Relaxed structures: Bi2Sb2SeS3Te2

In a sheet of Bi2Sb2SeS3Te2, every Bi atom was replaced by Sc or As. Each began in the structure of Bi2Sb2SeS3Te2, and the atoms and the in-plane lattice relaxed within its symmetry.

A sheet of Sc2Sb2SeS3Te2, relaxed in PBEsol:
20
Lattice="-3.9517 -6.8457 0 7.9044 -0.0005 0 0 0 19.9963" pbc="T T F"
Se 3.953 -4.564 6.446
S 0.001 -4.571 6.64
S 1.981 -1.138 6.626
S 5.923 -1.137 6.64
Sb -1.957 -5.721 7.971
Sb 1.958 -5.716 7.978
Sb 0.007 -2.278 7.993
Sb 3.947 -2.258 7.971
Te 0.004 -6.844 10.108
Te 3.949 -6.844 10.092
Te 1.977 -3.427 10.092
Te 5.926 -3.425 10.066
Sc -0.029 -4.544 12.042
Sc 3.982 -4.547 12.044
Sc 5.931 -1.177 12.042
Sc 1.974 -1.143 12.052
S -1.977 -5.707 13.077
S 0.002 -2.281 13.083
S 3.95 -2.282 13.077
Se 1.977 -5.705 13.255

A sheet of As2Sb2SeS3Te2, relaxed in PBEsol:
20
Lattice="-3.9012 -6.7775 0 7.8201 -0.0102 0 0 0 19.8038" pbc="T T F"
Se 3.931 -4.518 6.179
S 0.03 -4.563 6.411
S 5.843 -1.097 6.411
S 2.014 -1.1 6.461
Sb 1.957 -5.658 7.564
Sb -1.9 -5.724 7.838
Sb 3.873 -2.188 7.838
Sb -0.021 -2.275 8.108
Te 0.081 -6.741 9.972
Te 3.902 -6.747 9.991
Te 1.987 -3.429 9.991
Te 5.84 -3.416 10.024
As 1.996 -1.11 11.439
As -0.205 -4.403 12.029
As 5.864 -1.38 12.029
As 3.939 -4.514 12.196
S -1.957 -5.516 13.164
S -0.181 -2.367 13.17
S 4.024 -2.341 13.164
Se 2.093 -5.579 13.41
